Relaxed structures: Y5Pb3

Biaxial strain was applied to Y5Pb3 in the (10-10) plane. Positive strain is tensile. The atoms and the rest of the lattice relaxed, so that the only stress is the imposed one.

Y5Pb3 (P63/mcm), +1% biaxial strain in the (10-10) plane, relaxed in r2SCAN (VASP):
{"group": "Cmcm", "cell": {"a": 15.562, "b": 9.121, "c": 6.727}, "sites": [["Pb", "4c", 0, 0.3925, 0.75], ["Pb", "8g", 0.1972, 0.1971, 0.25], ["Y", "4c", 0, 0.2405, 0.25], ["Y", "8e", 0.1667, 0.5, 0], ["Y", "8g", 0.1195, 0.1184, 0.75]]}

Y5Pb3 (P63/mcm), +1% biaxial strain in the (10-10) plane, relaxed in PBEsol (Quantum ESPRESSO):
{"group": "Cmcm", "cell": {"a": 15.409, "b": 9.033, "c": 6.611}, "sites": [["Pb", "4c", 0, 0.3935, 0.75], ["Pb", "8g", 0.1978, 0.1979, 0.25], ["Y", "4c", 0, 0.2399, 0.25], ["Y", "8e", 0.1668, 0.5, 0], ["Y", "8g", 0.119, 0.1178, 0.75]]}

Y5Pb3 (P63/mcm), +2% biaxial strain in the (10-10) plane, relaxed in r2SCAN (VASP):
{"group": "Cmcm", "cell": {"a": 15.487, "b": 9.211, "c": 6.794}, "sites": [["Pb", "4c", 0, 0.3915, 0.75], ["Pb", "8g", 0.1976, 0.1974, 0.25], ["Y", "4c", 0, 0.2418, 0.25], ["Y", "8e", 0.1668, 0.5, 0], ["Y", "8g", 0.1195, 0.1173, 0.75]]}

Y5Pb3 (P63/mcm), +2% biaxial strain in the (10-10) plane, relaxed in PBEsol (Quantum ESPRESSO):
{"group": "Cmcm", "cell": {"a": 15.333, "b": 9.123, "c": 6.677}, "sites": [["Pb", "4c", 0, 0.3924, 0.75], ["Pb", "8g", 0.1982, 0.1983, 0.25], ["Y", "4c", 0, 0.2416, 0.25], ["Y", "8e", 0.1669, 0.5, 0], ["Y", "8g", 0.119, 0.1167, 0.75]]}

Y5Pb3 (P63/mcm), +3% biaxial strain in the (10-10) plane, relaxed in r2SCAN (VASP):
{"group": "Cmcm", "cell": {"a": 15.416, "b": 9.302, "c": 6.86}, "sites": [["Pb", "4c", 0, 0.3905, 0.75], ["Pb", "8g", 0.1981, 0.1975, 0.25], ["Y", "4c", 0, 0.243, 0.25], ["Y", "8e", 0.1668, 0.5, 0], ["Y", "8g", 0.1195, 0.1163, 0.75]]}

Y5Pb3 (P63/mcm), +3% biaxial strain in the (10-10) plane, relaxed in PBEsol (Quantum ESPRESSO):
{"group": "Cmcm", "cell": {"a": 15.258, "b": 9.212, "c": 6.742}, "sites": [["Pb", "4c", 0, 0.3914, 0.75], ["Pb", "8g", 0.1987, 0.1986, 0.25], ["Y", "4c", 0, 0.243, 0.25], ["Y", "8e", 0.1669, 0.5, 0], ["Y", "8g", 0.119, 0.1156, 0.75]]}

Y5Pb3 (P63/mcm), +3% biaxial strain in the (10-10) plane, other dimensions held, relaxed in r2SCAN (VASP):
{"group": "Cmcm", "cell": {"a": 15.642, "b": 9.302, "c": 6.86}, "sites": [["Pb", "4c", 0, 0.3911, 0.75], ["Pb", "8g", 0.1974, 0.197, 0.25], ["Y", "4c", 0, 0.242, 0.25], ["Y", "8e", 0.1667, 0.5, 0], ["Y", "8g", 0.1198, 0.1177, 0.75]]}

Y5Pb3 (P63/mcm), +3% biaxial strain in the (10-10) plane, other dimensions held, relaxed in PBEsol (Quantum ESPRESSO):
{"group": "Cmcm", "cell": {"a": 15.491, "b": 9.212, "c": 6.742}, "sites": [["Pb", "4c", 0, 0.3922, 0.75], ["Pb", "8g", 0.198, 0.1979, 0.25], ["Y", "4c", 0, 0.2418, 0.25], ["Y", "8e", 0.1668, 0.5, 0], ["Y", "8g", 0.1193, 0.1172, 0.75]]}
